Relaxed structures: HfZrSi2O8

In HfZrSi2O8, one Si atom in 4 (site 1 of 2) was replaced by Ga or Ge. All runs used one cell of 24 atoms, in which the atoms and the lattice relaxed.

HfZrSi2O8 (I-4), relaxed in PBE (Quantum ESPRESSO):
{"group": "I-4", "cell": {"a": 4.757, "c": 10.579}, "sites": [["Hf", "2d", 0, 0.5, 0.75], ["O", "8g", 0.1576, 0.7403, 0.9221], ["O", "8g", 0.1601, 0.2401, 0.3267], ["Si", "2a", 0, 0, 0], ["Si", "2c", 0, 0.5, 0.25], ["Zr", "2b", 0, 0, 0.5]]}

Ge substituting for Si (site 1 of 2) in HfZrSi2O8 (I-4), 1 in 4, relaxed in PBE (Quantum ESPRESSO):
24
Lattice="-2.3956 -2.3961 5.298 2.3956 2.3961 5.298 -4.7925 4.7935 0" pbc="T T T"
Ge 0 0 0.001
Zr -2.396 2.397 0.004
O -1.218 1.606 1.826
O -3.574 3.187 1.826
Si -4.8 2.405 2.649
Si 0.007 2.389 2.649
O -4.021 1.174 3.455
O 0.791 1.167 3.476
O -5.584 3.626 3.476
O -0.772 3.62 3.455
O -1.633 1.163 4.471
O -3.16 3.631 4.471
Zr 0 0 5.294
Si -2.396 2.397 5.295
O -3.632 1.631 6.12
O -1.161 3.163 6.12
O 1.066 1.612 6.161
O -5.858 3.181 6.161
O -1.161 0.773 7.138
O -3.631 4.021 7.138
Hf -4.767 2.386 7.946
Hf -0.025 2.407 7.946
O -0.787 1.334 9.738
O -4.006 3.46 9.738
